SrCa3Pd4Ag4 (Pmm2)

SrCa3Pd4Ag4 was derived from CaPdCu (Imma) by replacing Cu by Ag, then replacing 25% of the Ca by Sr in an ordered pattern.

The DFT code relaxed the cell in r2SCAN, with the DFT code's soft PAW datasets, plane waves to 500 eV, Gaussian smearing of 0.1 eV. A copy was also relaxed with the hybrid HSE12, PBEsol and the machine-learned potential PET-OMat-S.

Computing times, on virtual CPUs of a shared AMD EPYC server
Method | k-points | One run
r2SCAN | 6×6×4 | 2.8 min on 1 CPU
PBEsol | 6×6×4 | 98 s on 1 CPU
HSE12 | 6×6×4 | 2 min on 8 CPUs
PET-OMat-S | n/a | under 1 s on 1 CPU
One run is the wall time to compute the 12-atom cell from scratch, at fixed geometry with those k-points, plus any analysis of its bands, orbitals and charges, which differs between methods.

HSE12 tends to make a metal's bands too wide and its moments too large, so a GGA is often nearer to measurement. HSE12 is a refit of the screened hybrid HSE06, with more exact exchange. The density of states is a broadened average over interpolated bands, and can be 20% or more from the value at the Fermi level itself.

The crystal is orthorhombic (Pmm2). Its primitive cell in extended XYZ format, in Å:
12
Lattice="-5.4924 0 0 0 -5.7165 0 0 0 7.8504" pbc="T T T"
Sr -2.746 -4.287 1.002
Ca 0 -1.429 4.93
Ca 0 -4.287 2.971
Ca -2.746 -1.429 6.808
Ag -4.13 -1.429 1.979
Ag -1.365 -4.287 5.869
Ag -4.128 -4.287 5.869
Ag -1.362 -1.429 1.979
Pd 0 -2.832 7.82
Pd -2.746 -0.019 3.954
Pd 0 -0.026 7.82
Pd -2.746 -2.84 3.954

At 0 K, PBEsol finds no imaginary vibration at the zone centre.

Property | Method and value
Formation energy (eV/atom) | r2SCAN gives −0.499, PBEsol gives −0.495, PET-OMat-S gives −0.506
Volume per atom (Å³) | r2SCAN gives 20.54, HSE12 gives 21.06, PBEsol gives 19.92, PET-OMat-S gives 21.19
Bulk modulus (GPa) | r2SCAN gives 79, PBEsol gives 85, PET-OMat-S gives 71
Density of states within 0.4 eV of E_F (states/eV per atom) | r2SCAN gives 0.33, HSE12 gives 0.26, PBEsol gives 0.34
Shear modulus (GPa) | r2SCAN gives 31, PBEsol gives 35, PET-OMat-S gives 27
Debye temperature from elasticity (K) | r2SCAN gives 252, PBEsol gives 268, PET-OMat-S gives 240

It has no band gap in r2SCAN. It has none in HSE12 either.